Relaxed structures: In5N2AsSb2

Films of In5N2AsSb2 with (010) faces were cut to different thicknesses. Each has the bulk's composition, and bare surfaces. Indices refer to the conventional cell of the ordered crystal (Cm). The in-plane lattice was held at the bulk's, and all atoms relaxed.

In5N2AsSb2 (Cm), relaxed in PBEsol:
{"group": "Cm", "cell": {"a": 13.698, "b": 4.013, "c": 10.145, "beta": 119.96}, "sites": [["As", "2a", 0.2032, 0, 0.5542], ["In", "2a", 0.0766, 0.5, 0.3989], ["In", "2a", 0.1659, 0, 0.7833], ["In", "2a", 0.3397, 0.5, 0.2742], ["In", "2a", 0.4153, 0, 0.6005], ["In", "2a", 0.4896, 0.5, 0.927], ["N", "2a", 0.4132, 0, 0.3846], ["N", "2a", 0.4874, 0.5, 0.7125], ["Sb", "2a", 0.1036, 0.5, 0.1419], ["Sb", "2a", 0.3056, 0.5, 0.9728]]}

The (010) surface of In5N2AsSb2 (Cm), 4.0 Å film, relaxed in r2SCAN:
20
Lattice="12.3432 0.0296 0 -2.7033 9.8094 0 0 0 15.0067" pbc="T T F"
Sb 10.942 0.785 5.56
Sb 6.406 6.222 5.666
As 1.222 8.491 6.298
In 6.246 8.893 6.607
In 10.76 3.112 7.157
N -0.153 4.619 7.243
N 5.17 2.435 7.291
In -0.421 6.686 7.278
In 8.522 5.915 7.435
In 5.002 4.505 7.46
In -2.522 9.395 7.547
In 3.702 0.995 7.572
In 7.102 1.796 7.729
N 9.99 7.354 7.715
In 3.237 8.002 7.85
N 4.667 9.538 7.764
In 1.426 3.974 8.4
As 8.746 3.601 8.708
Sb 1.586 1.302 9.341
Sb 3.419 5.675 9.447

The (010) surface of In5N2AsSb2 (Cm), 4.0 Å film, relaxed in PBEsol:
20
Lattice="12.3195 0 0 -2.7215 9.7735 0 0 0 15.0067" pbc="T T F"
Sb 10.905 0.755 5.57
Sb 6.37 6.186 5.681
As 1.199 8.459 6.288
In 6.22 8.835 6.646
In 10.726 3.069 7.168
N -0.157 4.597 7.209
N 5.161 2.411 7.282
In -0.433 6.659 7.28
In 8.492 5.866 7.423
In 4.987 4.476 7.478
In -2.534 9.363 7.529
In 3.693 0.979 7.584
In 7.088 1.772 7.727
N 9.96 7.297 7.725
In 3.205 7.955 7.839
N 4.642 9.484 7.798
In 1.421 3.948 8.361
As 8.72 3.572 8.718
Sb 1.571 1.299 9.326
Sb 3.384 5.641 9.437

The (010) surface of In5N2AsSb2 (Cm), 6.0 Å film, relaxed in r2SCAN:
30
Lattice="12.3432 0.0296 0 -2.7033 9.8094 0 0 0 17.0134" pbc="T T F"
Sb 10.934 0.514 5.937
Sb 7.008 6.438 5.932
As 1.435 8.261 6.135
In 3.886 0.983 6.708
N 5.574 2.203 6.726
In 10.652 3.21 6.719
In 5.369 4.27 6.682
N -0.378 4.794 6.758
In 5.952 8.919 6.848
In -0.703 6.854 6.914
Sb 1.784 1.627 8.507
In 6.738 1.742 8.507
As 8.729 3.536 8.507
In 0.823 4.322 8.507
Sb 3.423 5.343 8.507
In 8.323 6.191 8.507
N 10.185 7.415 8.507
In 2.788 8.092 8.507
N 4.607 9.411 8.507
In 9.405 9.497 8.507
In -0.703 6.854 10.1
In 5.952 8.919 10.165
In 3.886 0.983 10.305
N 5.574 2.203 10.288
In 10.652 3.21 10.294
In 5.369 4.27 10.332
N -0.378 4.794 10.256
As 1.435 8.261 10.879
Sb 10.934 0.514 11.076
Sb 7.008 6.438 11.081

The (010) surface of In5N2AsSb2 (Cm), 6.0 Å film, relaxed in PBEsol:
30
Lattice="12.3195 0 0 -2.7215 9.7735 0 0 0 17.0134" pbc="T T F"
Sb 6.984 6.408 5.945
Sb 10.924 0.478 5.956
As 1.417 8.213 6.139
In 3.872 0.964 6.734
N 5.57 2.172 6.711
In 10.623 3.161 6.747
In 5.362 4.239 6.705
N -0.376 4.77 6.737
In -0.718 6.826 6.927
In 5.925 8.868 6.869
Sb 1.764 1.626 8.507
In 6.71 1.717 8.507
As 8.686 3.515 8.507
In 0.799 4.314 8.507
Sb 3.404 5.308 8.507
In 8.275 6.165 8.507
N 10.143 7.362 8.507
In 2.75 8.052 8.507
N 4.566 9.362 8.507
In 9.35 9.431 8.507
In -0.718 6.826 10.086
In 5.925 8.868 10.145
In 3.872 0.964 10.279
N 5.57 2.172 10.303
In 10.623 3.161 10.266
In 5.362 4.239 10.308
N -0.376 4.77 10.277
As 1.417 8.213 10.875
Sb 10.924 0.478 11.058
Sb 6.984 6.408 11.069

The (010) surface of In5N2AsSb2 (Cm), 8.0 Å film, relaxed in r2SCAN:
40
Lattice="12.3432 0.0296 0 -2.7033 9.8094 0 0 0 19.0202" pbc="T T F"
Sb 10.988 0.47 5.873
Sb 6.932 6.498 5.874
As 1.467 8.27 6.001
In 3.941 0.976 6.7
In 5.372 4.322 6.735
N 5.584 2.258 6.817
In 10.673 3.084 6.863
N -0.426 4.721 6.965
In -0.524 6.809 7.027
In 6.04 8.994 7.009
In 8.446 6.125 8.28
In 2.881 8.137 8.298
In 9.612 9.382 8.309
Sb 3.362 5.364 8.412
Sb 1.905 1.576 8.476
N 10.299 7.3 8.507
N 4.588 9.517 8.514
In 6.638 1.834 8.616
As 8.775 3.501 8.613
In 0.838 4.184 8.57
In -0.885 6.724 10.404
As 1.251 8.391 10.407
In 5.658 9.103 10.45
N 5.479 2.381 10.514
N -0.232 4.598 10.506
Sb 6.724 6.496 10.544
Sb 10.885 0.474 10.608
In 3.626 1.205 10.741
In 10.404 3.248 10.722
In 4.792 4.462 10.711
In 6.999 1.919 11.993
In 1.22 4.075 12.011
N 4.394 9.641 12.055
N -1.939 7.148 12.203
In 3.149 7.974 12.157
In 8.761 5.895 12.32
In -2.151 9.212 12.285
As 8.991 3.38 13.019
Sb 2.112 1.578 13.146
Sb 3.465 5.36 13.147

The (010) surface of In5N2AsSb2 (Cm), 8.0 Å film, relaxed in PBEsol:
40
Lattice="12.3195 0 0 -2.7215 9.7735 0 0 0 19.0202" pbc="T T F"
Sb 10.981 0.426 5.908
Sb 6.895 6.475 5.9
As 1.451 8.225 6.014
In 3.926 0.956 6.736
N 5.578 2.23 6.814
In 5.36 4.293 6.765
In 10.642 3.03 6.897
N -0.423 4.693 6.935
In -0.531 6.78 7.048
In 6.023 8.941 7.063
In 8.407 6.086 8.283
In 2.851 8.1 8.308
In 9.568 9.311 8.328
Sb 3.34 5.336 8.413
Sb 1.888 1.572 8.492
N 10.262 7.241 8.51
N 4.551 9.472 8.532
In 6.614 1.811 8.624
As 8.737 3.473 8.621
In 0.818 4.17 8.562
In -0.906 6.698 10.396
As 1.217 8.36 10.399
N 5.463 2.354 10.51
N -0.248 4.586 10.488
Sb 6.687 6.459 10.528
In 5.617 9.056 10.458
Sb 10.86 0.449 10.607
In 3.608 1.2 10.737
In 10.372 3.213 10.713
In 4.769 4.424 10.692
In 6.989 1.893 11.972
In 1.224 4.054 11.957
In 3.122 7.917 12.123
N 4.376 9.58 12.085
N -1.942 7.117 12.206
In 8.725 5.843 12.284
In -2.161 9.18 12.255
As 8.972 3.339 13.006
Sb 2.096 1.588 13.121
Sb 3.46 5.312 13.112
